Relaxed structures: GeSe2

The amount of Al in GeSe2 was varied, by putting it in place of one Ge atom in cells of 30 and 12 atoms. In each cell the atoms and the lattice relaxed.

Al substituting for Ge in GeSe2 (I-42d), 10% Al, relaxed in PBEsol (GPAW):
{"group": "I-4", "cell": {"a": 12.507, "c": 9.91}, "sites": [["Al", "2d", 0, 0.5, 0.75], ["Ge", "2b", 0, 0, 0.5], ["Ge", "8g", 0.0995, 0.2, 0.2487], ["Ge", "8g", 0.1026, 0.6977, 0.9989], ["Se", "8g", 0.0454, 0.8526, 0.8777], ["Se", "8g", 0.0478, 0.3423, 0.626], ["Se", "8g", 0.0523, 0.3553, 0.1227], ["Se", "8g", 0.0571, 0.8493, 0.3715], ["Se", "8g", 0.2437, 0.2523, 0.8707]]}

Al substituting for Ge in GeSe2 (I-42d), 25% Al, relaxed in PBEsol (GPAW):
12
Lattice="-2.7351 -2.8141 -4.9259 -2.7351 -2.8141 4.9259 -5.4925 5.6501 0" pbc="T T T"
Se -4.25 -1.475 -3.681
Se -6.746 1.422 -3.666
Ge -8.222 0.016 -2.432
Se -4.153 1.531 -1.332
Se -6.821 4.13 -1.332
Se -4.102 -4.156 -1.16
Se -6.85 -1.461 -1.16
Ge -0.059 -0.048 0.013
Ge -5.422 0.059 0.013
Se -3.967 -1.328 1.245
Se -6.962 1.425 1.26
Al -5.476 -2.809 2.383
